Relaxed structures: ZnS

One point defect at a time was put into ZnS: S vacancy; Zn vacancy. The perfect cell has 32 atoms. Its lattice was held, and the atoms relaxed.

A neutral S vacancy in ZnS (F-43m), 32-atom cell, relaxed in PBEsol (VASP):
{"group": "I-43m", "cell": {"a": 10.718}, "sites": [["S", "6b", 0, 0, 0.5], ["S", "24g", 0.0009, 0.2451, 0.7549], ["Zn", "8c", 0.1073, 0.1073, 0.8927], ["Zn", "24g", 0.1253, 0.3728, 0.6272]]}

A neutral S vacancy in ZnS (F-43m), 32-atom cell, relaxed in r2SCAN (our DFT code):
{"group": "I-43m", "cell": {"a": 10.778}, "sites": [["S", "6b", 0, 0, 0.5], ["S", "24g", 0.0007, 0.2455, 0.7545], ["Zn", "8c", 0.1086, 0.1086, 0.8914], ["Zn", "24g", 0.1253, 0.373, 0.627]]}

A neutral Zn vacancy in ZnS (F-43m), 32-atom cell, spin-polarized, relaxed in PBEsol (VASP):
{"group": "I-43m", "cell": {"a": 10.718}, "sites": [["S", "8c", 0.1205, 0.1205, 0.1205], ["S", "24g", 0.1254, 0.1254, 0.6255], ["Zn", "6b", 0, 0, 0.5], ["Zn", "24g", 0.0031, 0.2465, 0.2465]]}

A neutral Zn vacancy in ZnS (F-43m), 32-atom cell, spin-polarized, relaxed in r2SCAN (our DFT code):
{"group": "I-43m", "cell": {"a": 10.778}, "sites": [["S", "8c", 0.1229, 0.1229, 0.1229], ["S", "24g", 0.1253, 0.1253, 0.6253], ["Zn", "6b", 0, 0, 0.5], ["Zn", "24g", 0.0024, 0.247, 0.247]]}
